Crystal record: TaNbIr6O16 (R-3)

This crystal was derived from NbRu3O8 (R-3; itself made from RuO2 by substitution) by replacing Ru by Ir, then replacing 50% of the Nb by Ta in an ordered pattern.

How was it computed?
The geometry is from PBE (VASP, 520 eV cutoff) under symmetry constraints. Values from the machine-learned potential MACE-MPA-0 follow a separate relaxation.

Computing times, on virtual CPUs of a shared server
Method | k-points | One run
PBE (VASP) | 6×6×6 | 2.6 min on 8 CPUs
MACE-MPA-0 | n/a | 1.1 s on 1 CPU
One run is the wall time to compute the 24-atom cell from scratch, at fixed geometry with those k-points, plus any analysis of its bands, orbitals and charges, which differs between methods.

The density of states is a broadened average over interpolated bands, and can be 20% or more from the value at the Fermi level itself.

Where are the atoms?
{"space_group": "R-3 (No. 148, hexagonal axes)", "abc_angstrom": [7.053, 7.053, 17.122], "angles": [90, 90, 120], "sites": [["O", "18f", 0.1012, 0.3992, 0.2244], ["O", "18f", 0.2688, 0.0362, 0.0577], ["O", "6c", 0, 0, 0.3311], ["O", "6c", 0, 0, 0.1689], ["Ta", "3b", 0, 0, 0.5], ["Nb", "3a", 0, 0, 0], ["Ir", "9e", 0, 0.5, 0], ["Ir", "9d", 0, 0.5, 0.5]]}

What does the calculation predict?
Property | Method and value
Formation energy (eV/atom) | PBE gives −1.195, MACE-MPA-0 gives −1.311
Volume per atom (Å³) | PBE gives 10.24, MACE-MPA-0 gives 10.44
Bulk modulus (GPa) | MACE-MPA-0 gives 269
Density of states within 0.4 eV of E_F (states/eV per atom) | PBE gives 0.42

It has no band gap in PBE, and the states at the Fermi level are mainly Ir d and O p.

What is known of its stability?
At 0 K, MACE-MPA-0 finds it unstable, with imaginary vibration at the zone centre (down to 120i cm⁻¹).